Relaxed structures: HfTaMoC3

The Mo and Hf atoms of HfTaMoC3 were arranged in different patterns on the sites that they share. All patterns used one cell of 12 atoms with 4 of these sites, and the atoms and the lattice relaxed.

HfTaMoC3 (P-3m1), P-3m1 order with 33% unlike pairs, unstable to distortion according to a learned potential, relaxed in PBEsol (Quantum ESPRESSO):
{"group": "P-3m1", "cell": {"a": 3.149, "c": 15.42}, "sites": [["C", "2c", 0, 0, 0.2594], ["C", "2d", "1/3", "2/3", 0.4194], ["C", "2d", "1/3", "2/3", 0.9169], ["Hf", "2d", "1/3", "2/3", 0.171], ["Mo", "2d", "1/3", "2/3", 0.6615], ["Ta", "1a", 0, 0, 0], ["Ta", "1b", 0, 0, 0.5]]}

HfTaMoC3 (P-3m1), P-3m1 order with 0% unlike pairs, unstable to distortion according to a learned potential, relaxed in r2SCAN (VASP):
{"group": "P-3m1", "cell": {"a": 3.179, "c": 15.479}, "sites": [["C", "1a", 0, 0, 0], ["C", "1b", 0, 0, 0.5], ["C", "2d", "1/3", "2/3", 0.1589], ["C", "2d", "1/3", "2/3", 0.6771], ["Hf", "2d", "1/3", "2/3", 0.4136], ["Mo", "2d", "1/3", "2/3", 0.9168], ["Ta", "2c", 0, 0, 0.2405]]}

HfTaMoC3 (P-3m1), P-3m1 order with 0% unlike pairs, unstable to distortion according to a learned potential, relaxed in PBEsol (Quantum ESPRESSO):
{"group": "P-3m1", "cell": {"a": 3.158, "c": 15.38}, "sites": [["C", "1a", 0, 0, 0], ["C", "1b", 0, 0, 0.5], ["C", "2d", "1/3", "2/3", 0.1578], ["C", "2d", "1/3", "2/3", 0.6778], ["Hf", "2d", "1/3", "2/3", 0.4131], ["Mo", "2d", "1/3", "2/3", 0.9176], ["Ta", "2c", 0, 0, 0.2399]]}
